Relaxed structures: Au16CdCu11Zn4

A second Cd atom was put on Cu sites at different distances from the first, in Cd-doped Au4Cu3Zn. All runs used one cell of 32 atoms, in which the atoms and the lattice relaxed.

Au16CdCu11Zn4 (C2/m), relaxed in r2SCAN:
{"group": "C2/m", "cell": {"a": 11.626, "b": 11.654, "c": 7.695, "beta": 112.4}, "sites": [["Au", "8j", 0.0618, 0.3755, 0.7487], ["Au", "8j", 0.0634, 0.1277, 0.7389], ["Au", "8j", 0.1879, 0.3758, 0.2534], ["Au", "8j", 0.1931, 0.1282, 0.259], ["Cd", "2a", 0, 0, 0], ["Cu", "2b", 0, 0.5, 0], ["Cu", "4e", 0.25, 0.25, 0], ["Cu", "4i", 0.1229, 0.5, 0.4983], ["Cu", "4i", 0.1258, 0, 0.4953], ["Cu", "8j", 0.1242, 0.2515, 0.4978], ["Zn", "4g", 0, 0.2544, 0], ["Zn", "4i", 0.2457, 0.5, 0.0008]]}

Au16CdCu11Zn4 (C2/m), relaxed in PBEsol:
{"group": "C2/m", "cell": {"a": 11.318, "b": 11.471, "c": 7.799, "beta": 111.43}, "sites": [["Au", "8j", 0.0617, 0.3755, 0.7481], ["Au", "8j", 0.0626, 0.1275, 0.7396], ["Au", "8j", 0.1881, 0.3757, 0.2536], ["Au", "8j", 0.1922, 0.1278, 0.2586], ["Cd", "2a", 0, 0, 0], ["Cu", "2b", 0, 0.5, 0], ["Cu", "4e", 0.25, 0.25, 0], ["Cu", "4i", 0.1232, 0.5, 0.4986], ["Cu", "4i", 0.1258, 0, 0.4968], ["Cu", "8j", 0.1246, 0.2517, 0.4988], ["Zn", "4g", 0, 0.2552, 0], ["Zn", "4i", 0.2446, 0.5, 0.0007]]}

Au8CdCu5Zn2 (Cm), close pair, relaxed in r2SCAN:
{"group": "Cm", "cell": {"a": 11.742, "b": 11.81, "c": 7.664, "beta": 112.59}, "sites": [["Au", "4b", 0.061, 0.3776, 0.7449], ["Au", "4b", 0.0626, 0.1335, 0.7511], ["Au", "4b", 0.1891, 0.3774, 0.2602], ["Au", "4b", 0.1947, 0.1332, 0.2451], ["Au", "4b", 0.3052, 0.3732, 0.735], ["Au", "4b", 0.3182, 0.1274, 0.7595], ["Au", "4b", 0.4297, 0.3669, 0.2523], ["Au", "4b", 0.439, 0.123, 0.2512], ["Cd", "2a", 0.1255, 0, 0.4937], ["Cd", "2a", 0.4971, 0.5, 0.0023], ["Cu", "2a", 0.004, 0.5, 0.0024], ["Cu", "2a", 0.1213, 0.5, 0.4979], ["Cu", "2a", 0.3743, 0, 0.4995], ["Cu", "2a", 0.3792, 0.5, 0.5067], ["Cu", "4b", 0.1236, 0.2495, 0.4977], ["Cu", "4b", 0.2488, 0.2551, 0.9941], ["Cu", "4b", 0.3756, 0.2465, 0.5032], ["Zn", "2a", 0.244, 0.5, 0.0008], ["Zn", "2a", 0.2533, 0, 0.9976], ["Zn", "4b", 0.0029, 0.2558, 0.0054]]}

Au8CdCu5Zn2 (Cm), close pair, relaxed in PBEsol:
{"group": "Cm", "cell": {"a": 11.397, "b": 11.525, "c": 7.839, "beta": 111.32}, "sites": [["Au", "4b", 0.0612, 0.377, 0.7454], ["Au", "4b", 0.0624, 0.132, 0.7504], ["Au", "4b", 0.1886, 0.377, 0.2584], ["Au", "4b", 0.1932, 0.132, 0.2466], ["Au", "4b", 0.3066, 0.3733, 0.7375], ["Au", "4b", 0.3168, 0.1273, 0.7569], ["Au", "4b", 0.4315, 0.368, 0.2519], ["Au", "4b", 0.4393, 0.1231, 0.2522], ["Cd", "2a", 0.1255, 0, 0.4952], ["Cd", "2a", 0.4974, 0.5, 0.0015], ["Cu", "2a", 0.0028, 0.5, 0.0016], ["Cu", "2a", 0.1223, 0.5, 0.4988], ["Cu", "2a", 0.3762, 0, 0.5002], ["Cu", "2a", 0.3766, 0.5, 0.5048], ["Cu", "4b", 0.1239, 0.2511, 0.4988], ["Cu", "4b", 0.2493, 0.2541, 0.996], ["Cu", "4b", 0.3753, 0.247, 0.5016], ["Zn", "2a", 0.2428, 0.5, 0.0003], ["Zn", "2a", 0.2553, 0, 0.9986], ["Zn", "4b", 0.0023, 0.2569, 0.0038]]}

Au8CdCu5Zn2 (P-1), middle pair, relaxed in r2SCAN:
{"group": "P-1", "cell": {"a": 4.139, "b": 7.694, "c": 8.334, "alpha": 74.13, "beta": 89.99, "gamma": 74.56}, "sites": [["Au", "2i", 0.129, 0.7429, 0.3209], ["Au", "2i", 0.1308, 0.7393, 0.8082], ["Au", "2i", 0.3648, 0.2702, 0.934], ["Au", "2i", 0.3722, 0.2544, 0.4367], ["Cd", "1a", 0, 0, 0], ["Cu", "1b", 0, 0, 0.5], ["Cu", "2i", 0.2492, 0.5009, 0.1292], ["Cu", "2i", 0.2506, 0.499, 0.6226], ["Zn", "2i", 0.4992, 0.0012, 0.2615]]}

Au8CdCu5Zn2 (P-1), middle pair, relaxed in PBEsol:
{"group": "P-1", "cell": {"a": 4.095, "b": 7.681, "c": 8.234, "alpha": 74.28, "beta": 89.78, "gamma": 74.61}, "sites": [["Au", "2i", 0.1292, 0.7428, 0.3206], ["Au", "2i", 0.1308, 0.7389, 0.8089], ["Au", "2i", 0.3654, 0.2692, 0.934], ["Au", "2i", 0.3725, 0.2543, 0.4365], ["Cd", "1a", 0, 0, 0], ["Cu", "1b", 0, 0, 0.5], ["Cu", "2i", 0.2492, 0.5011, 0.1289], ["Cu", "2i", 0.2503, 0.4992, 0.6223], ["Zn", "2i", 0.4993, 0.0009, 0.2607]]}

Au8CdCu5Zn2 (Cm), far pair, relaxed in r2SCAN:
{"group": "Cm", "cell": {"a": 13.763, "b": 11.91, "c": 6.876, "beta": 119.5}, "sites": [["Au", "4b", 0.0699, 0.1285, 0.3965], ["Au", "4b", 0.0733, 0.3733, 0.3918], ["Au", "4b", 0.1876, 0.1351, 0.1243], ["Au", "4b", 0.1895, 0.3782, 0.1264], ["Au", "4b", 0.3021, 0.1282, 0.8511], ["Au", "4b", 0.303, 0.3725, 0.8644], ["Au", "4b", 0.4356, 0.3724, 0.6104], ["Au", "4b", 0.4388, 0.1266, 0.6343], ["Cd", "2a", 0.3777, 0, 0.2407], ["Cd", "2a", 0.4985, 0.5, 0.0026], ["Cu", "2a", 0.1206, 0.5, 0.7537], ["Cu", "2a", 0.1227, 0, 0.7606], ["Cu", "2a", 0.3782, 0.5, 0.2444], ["Cu", "2a", 0.4999, 0, 0.0035], ["Cu", "4b", 0.1207, 0.2526, 0.7557], ["Cu", "4b", 0.2542, 0.2521, 0.4939], ["Cu", "4b", 0.3785, 0.2504, 0.2437], ["Zn", "2a", 0.2489, 0, 0.4904], ["Zn", "2a", 0.255, 0.5, 0.502], ["Zn", "4b", 0.4962, 0.2441, 0.0085]]}

Au8CdCu5Zn2 (Cm), far pair, relaxed in PBEsol:
{"group": "Cm", "cell": {"a": 13.668, "b": 11.766, "c": 6.826, "beta": 119.14}, "sites": [["Au", "4b", 0.0699, 0.1281, 0.3967], ["Au", "4b", 0.0734, 0.3732, 0.3923], ["Au", "4b", 0.1877, 0.1341, 0.1242], ["Au", "4b", 0.1894, 0.3778, 0.1263], ["Au", "4b", 0.3021, 0.1278, 0.8512], ["Au", "4b", 0.3026, 0.3725, 0.8637], ["Au", "4b", 0.4356, 0.3724, 0.6113], ["Au", "4b", 0.4389, 0.1265, 0.6337], ["Cd", "2a", 0.3783, 0, 0.2408], ["Cd", "2a", 0.498, 0.5, 0.0028], ["Cu", "2a", 0.1206, 0.5, 0.7542], ["Cu", "2a", 0.1223, 0, 0.7605], ["Cu", "2a", 0.3782, 0.5, 0.2441], ["Cu", "2a", 0.4999, 0, 0.0039], ["Cu", "4b", 0.1209, 0.2522, 0.7558], ["Cu", "4b", 0.2541, 0.2516, 0.4937], ["Cu", "4b", 0.3783, 0.2504, 0.2439], ["Zn", "2a", 0.2494, 0, 0.4901], ["Zn", "2a", 0.2549, 0.5, 0.5012], ["Zn", "4b", 0.4961, 0.2445, 0.0083]]}

Au4Cu3Zn (C2/m), relaxed in r2SCAN:
{"group": "C2/m", "cell": {"a": 5.771, "b": 5.795, "c": 7.629, "beta": 112.02}, "sites": [["Au", "8j", 0.1239, 0.25, 0.7478], ["Cu", "2a", 0, 0, 0], ["Cu", "4i", 0.2494, 0, 0.4989], ["Zn", "2b", 0, 0.5, 0]]}
